Relaxed structures: Hg2ZnSeTe2

One point defect at a time was put into Hg2ZnSeTe2: Se vacancy; Se-on-Hg antisite (next to 4 Te); Hg vacancy (next to 1 Se and 3 Te). The perfect cell has 24 atoms. Its lattice was held, and the atoms relaxed.

Hg2ZnSeTe2 (P3m1), relaxed in LDA (CP2K):
{"group": "P3m1", "cell": {"a": 4.371, "c": 10.799}, "sites": [["Hg", "1b", "1/3", "2/3", 0.3104], ["Hg", "1c", "2/3", "1/3", 0.6697], ["Se", "1b", "1/3", "2/3", 0.0678], ["Te", "1a", 0, 0, 0.773], ["Te", "1c", "2/3", "1/3", 0.4144], ["Zn", "1a", 0, 0, 0.0147]]}

A neutral Se vacancy in Hg2ZnSeTe2 (P3m1), 24-atom cell, relaxed in r2SCAN (our DFT code):
{"group": "P3m1", "cell": {"a": 8.867, "c": 10.973}, "sites": [["Hg", "1a", 0, 0, 0.9144], ["Hg", "1c", "2/3", "1/3", 0.3167], ["Hg", "3d", 0.0276, 0.5138, 0.6283], ["Hg", "3d", 0.1677, 0.3355, 0.3402], ["Se", "3d", 0.5012, 0.0024, 0.9112], ["Te", "1b", "1/3", "2/3", 0.2322], ["Te", "1c", "2/3", "1/3", 0.5704], ["Te", "3d", 0.1417, 0.2834, 0.5916], ["Te", "3d", 0.3248, 0.1624, 0.2193], ["Zn", "1b", "1/3", "2/3", 0.9926], ["Zn", "3d", 0.4084, 0.2042, 0.9902]]}

A neutral Se vacancy in Hg2ZnSeTe2 (P3m1), 24-atom cell, relaxed in PBEsol (our DFT code):
{"group": "P3m1", "cell": {"a": 8.803, "c": 10.859}, "sites": [["Hg", "1a", 0, 0, 0.9576], ["Hg", "1c", "2/3", "1/3", 0.3158], ["Hg", "3d", 0.0258, 0.5129, 0.6342], ["Hg", "3d", 0.169, 0.3381, 0.3377], ["Se", "3d", 0.5003, 0.0007, 0.9063], ["Te", "1b", "1/3", "2/3", 0.2271], ["Te", "1c", "2/3", "1/3", 0.5698], ["Te", "3d", 0.1411, 0.2822, 0.5888], ["Te", "3d", 0.3251, 0.1626, 0.2177], ["Zn", "1b", "1/3", "2/3", 0.9852], ["Zn", "3d", 0.4059, 0.2029, 0.9863]]}

A neutral Se vacancy in Hg2ZnSeTe2 (P3m1), 24-atom cell, relaxed in LDA (CP2K):
{"group": "P3m1", "cell": {"a": 8.742, "c": 10.799}, "sites": [["Hg", "1a", 0, 0, 0.9562], ["Hg", "1c", "2/3", "1/3", 0.3122], ["Hg", "3d", 0.0236, 0.5118, 0.6392], ["Hg", "3d", 0.1693, 0.3385, 0.3387], ["Se", "3d", 0, 0.5, 0.906], ["Te", "1b", "1/3", "2/3", 0.2257], ["Te", "1c", "2/3", "1/3", 0.5674], ["Te", "3d", 0.1405, 0.2811, 0.5902], ["Te", "3d", 0.3234, 0.1617, 0.2163], ["Zn", "1b", "1/3", "2/3", 0.9833], ["Zn", "3d", 0.4007, 0.2004, 0.9842]]}

A neutral Se-on-Hg antisite (next to 4 Te) in Hg2ZnSeTe2 (P3m1), 24-atom cell, spin-polarized, relaxed in r2SCAN (our DFT code):
{"group": "P3m1", "cell": {"a": 8.867, "c": 10.973}, "sites": [["Hg", "1c", "2/3", "1/3", 0.6934], ["Hg", "3d", 0.1446, 0.2892, 0.686], ["Hg", "3d", 0.3533, 0.1767, 0.2982], ["Se", "1b", "1/3", "2/3", 0.4254], ["Se", "1c", "2/3", "1/3", 0.9332], ["Se", "3d", 0.1635, 0.3271, 0.9286], ["Te", "1a", 0, 0, 0.2326], ["Te", "1b", "1/3", "2/3", 0.6514], ["Te", "3d", 0.0324, 0.5162, 0.2235], ["Te", "3d", 0.3441, 0.172, 0.5689], ["Zn", "1a", 0, 0, 0.995], ["Zn", "3d", 0.0007, 0.5003, 0.9845]]}

A neutral Se-on-Hg antisite (next to 4 Te) in Hg2ZnSeTe2 (P3m1), 24-atom cell, spin-polarized, relaxed in PBEsol (our DFT code):
{"group": "P3m1", "cell": {"a": 8.803, "c": 10.859}, "sites": [["Hg", "1b", "1/3", "2/3", 0.6922], ["Hg", "3d", 0.0195, 0.5097, 0.3008], ["Hg", "3d", 0.3733, 0.1867, 0.6852], ["Se", "1a", 0, 0, 0.4222], ["Se", "1b", "1/3", "2/3", 0.9327], ["Se", "3d", 0.3397, 0.1698, 0.9289], ["Te", "1a", 0, 0, 0.6524], ["Te", "1c", "2/3", "1/3", 0.233], ["Te", "3d", 0.0105, 0.5052, 0.5684], ["Te", "3d", 0.1496, 0.2991, 0.2241], ["Zn", "1c", "2/3", "1/3", 0.9938], ["Zn", "3d", 0.1665, 0.333, 0.9838]]}

A neutral Se-on-Hg antisite (next to 4 Te) in Hg2ZnSeTe2 (P3m1), 24-atom cell, spin-polarized, relaxed in LDA (CP2K):
{"group": "P3m1", "cell": {"a": 8.742, "c": 10.799}, "sites": [["Hg", "1c", "2/3", "1/3", 0.6925], ["Hg", "3d", 0.1471, 0.2942, 0.6864], ["Hg", "3d", 0.3521, 0.176, 0.3025], ["Se", "1b", "1/3", "2/3", 0.4206], ["Se", "1c", "2/3", "1/3", 0.9328], ["Se", "3d", 0.1633, 0.3267, 0.9294], ["Te", "1a", 0, 0, 0.232], ["Te", "1b", "1/3", "2/3", 0.6527], ["Te", "3d", 0.0337, 0.5169, 0.2227], ["Te", "3d", 0.3436, 0.1718, 0.5683], ["Zn", "1a", 0, 0, 0.9931], ["Zn", "3d", 0.5001, 0.0002, 0.9827]]}

A neutral Hg vacancy (next to 1 Se and 3 Te) in Hg2ZnSeTe2 (P3m1), 24-atom cell, relaxed in r2SCAN (our DFT code):
{"group": "P3m1", "cell": {"a": 8.867, "c": 10.973}, "sites": [["Hg", "1c", "2/3", "1/3", 0.3302], ["Hg", "3d", 0.0203, 0.5102, 0.6777], ["Hg", "3d", 0.1676, 0.3353, 0.3459], ["Se", "1a", 0, 0, 0.9158], ["Se", "3d", 0.0027, 0.5013, 0.927], ["Te", "1b", "1/3", "2/3", 0.2335], ["Te", "1c", "2/3", "1/3", 0.5852], ["Te", "3d", 0.1464, 0.2929, 0.5953], ["Te", "3d", 0.3295, 0.1647, 0.2273], ["Zn", "1b", "1/3", "2/3", 0.9832], ["Zn", "3d", 0.3167, 0.1584, 0.9815]]}

A neutral Hg vacancy (next to 1 Se and 3 Te) in Hg2ZnSeTe2 (P3m1), 24-atom cell, relaxed in PBEsol (our DFT code):
{"group": "P3m1", "cell": {"a": 8.803, "c": 10.859}, "sites": [["Hg", "1c", "2/3", "1/3", 0.3294], ["Hg", "3d", 0.02, 0.51, 0.6776], ["Hg", "3d", 0.1667, 0.3335, 0.3461], ["Se", "1a", 0, 0, 0.9131], ["Se", "3d", 0.0024, 0.5012, 0.9275], ["Te", "1b", "1/3", "2/3", 0.2359], ["Te", "1c", "2/3", "1/3", 0.5848], ["Te", "3d", 0.1441, 0.2882, 0.5967], ["Te", "3d", 0.3292, 0.1646, 0.2268], ["Zn", "1b", "1/3", "2/3", 0.9847], ["Zn", "3d", 0.3178, 0.1589, 0.9799]]}

A neutral Hg vacancy (next to 1 Se and 3 Te) in Hg2ZnSeTe2 (P3m1), 24-atom cell, relaxed in LDA (CP2K):
{"group": "P3m1", "cell": {"a": 8.742, "c": 10.799}, "sites": [["Hg", "1c", "2/3", "1/3", 0.3289], ["Hg", "3d", 0.0192, 0.5096, 0.6791], ["Hg", "3d", 0.1665, 0.333, 0.3461], ["Se", "1a", 0, 0, 0.9114], ["Se", "3d", 0.0022, 0.5011, 0.928], ["Te", "1b", "1/3", "2/3", 0.2355], ["Te", "1c", "2/3", "1/3", 0.585], ["Te", "3d", 0.1434, 0.2869, 0.5976], ["Te", "3d", 0.3288, 0.1644, 0.2257], ["Zn", "1b", "1/3", "2/3", 0.9847], ["Zn", "3d", 0.318, 0.159, 0.9789]]}
